Relaxed structures: KCrF3

In KCrF3, every F atom was replaced by H, Cl or Br. Each began in the structure of KCrF3, and the atoms and the lattice relaxed within its symmetry.

KCrF3 (Pm-3m), spin-polarized, unstable to distortion according to a learned potential, relaxed in PBEsol (VASP):
{"group": "Pm-3m", "cell": {"a": 4.123}, "sites": [["Cr", "1b", 0.5, 0.5, 0.5], ["F", "3c", 0, 0.5, 0.5], ["K", "1a", 0, 0, 0]]}

KCrCl3 (Pm-3m), spin-polarized, relaxed in PBEsol (VASP):
{"group": "Pm-3m", "cell": {"a": 4.872}, "sites": [["Cl", "3c", 0, 0.5, 0.5], ["Cr", "1b", 0.5, 0.5, 0.5], ["K", "1a", 0, 0, 0]]}

KCrBr3 (Pm-3m), spin-polarized, unstable to distortion according to a learned potential, relaxed in PBEsol (VASP):
{"group": "Pm-3m", "cell": {"a": 5.17}, "sites": [["Br", "3c", 0, 0.5, 0.5], ["Cr", "1b", 0.5, 0.5, 0.5], ["K", "1a", 0, 0, 0]]}
